Relaxed structures: AlBN2

In strained AlBN2, one B atom in 9 was replaced by Si, Zn or Ge. All runs used one cell of 36 atoms, in which the atoms and the lattice normal to the strained plane relaxed.

Si substituting for B in AlBN2 (P3m1), under -1% of biaxial strain in the (0001) plane, 1 in 9, relaxed in PBEsol (VASP):
{"group": "R3m", "cell": {"a": 8.468, "c": 14.22}, "sites": [["Al", "9b", 0.2157, 0.1079, 0.8324], ["Al", "9b", 0.2208, 0.4415, 0.8351], ["Al", "9b", 0.2218, 0.4437, 0.1651], ["B", "3a", 0, 0, 0.3387], ["B", "3a", 0, 0, 0.6663], ["B", "18c", 0.0092, 0.3381, 0.3393], ["N", "3a", 0, 0, 0.117], ["N", "3a", 0, 0, 0.4464], ["N", "3a", 0, 0, 0.7699], ["N", "9b", 0.2098, 0.4197, 0.6342], ["N", "9b", 0.2206, 0.4411, 0.2994], ["N", "9b", 0.2219, 0.111, 0.3016], ["N", "18c", 0.0018, 0.3347, 0.4466], ["Si", "3a", 0, 0, 0.9934]]}

Zn substituting for B in AlBN2 (P3m1), under -1% of biaxial strain in the (0001) plane, 1 in 9, relaxed in PBEsol (VASP):
{"group": "R3m", "cell": {"a": 8.468, "c": 14.239}, "sites": [["Al", "9b", 0.2202, 0.4404, 0.4974], ["Al", "9b", 0.2206, 0.4411, 0.8371], ["Al", "9b", 0.2215, 0.4429, 0.1657], ["B", "3a", 0, 0, 0.3387], ["B", "3a", 0, 0, 0.6716], ["B", "18c", 0.0007, 0.3273, 0.671], ["N", "3a", 0, 0, 0.1298], ["N", "3a", 0, 0, 0.4465], ["N", "3a", 0, 0, 0.7799], ["N", "9b", 0.202, 0.4039, 0.6271], ["N", "9b", 0.2205, 0.441, 0.9688], ["N", "9b", 0.2219, 0.4438, 0.3011], ["N", "18c", 0.0024, 0.3346, 0.7781], ["Zn", "3a", 0, 0, 0.9976]]}

Ge substituting for B in AlBN2 (P3m1), under -1% of biaxial strain in the (0001) plane, 1 in 9, relaxed in PBEsol (VASP):
{"group": "R3m", "cell": {"a": 8.468, "c": 14.23}, "sites": [["Al", "9b", 0.2205, 0.4409, 0.8361], ["Al", "9b", 0.2205, 0.1102, 0.8319], ["Al", "9b", 0.2217, 0.4434, 0.1652], ["B", "3a", 0, 0, 0.3386], ["B", "3a", 0, 0, 0.6684], ["B", "18c", 0.0119, 0.3414, 0.3388], ["Ge", "3a", 0, 0, 0.991], ["N", "3a", 0, 0, 0.121], ["N", "3a", 0, 0, 0.4467], ["N", "3a", 0, 0, 0.7737], ["N", "9b", 0.2015, 0.403, 0.6318], ["N", "9b", 0.2211, 0.4421, 0.3003], ["N", "9b", 0.2219, 0.4439, 0.9683], ["N", "18c", 0.0006, 0.3327, 0.7795]]}
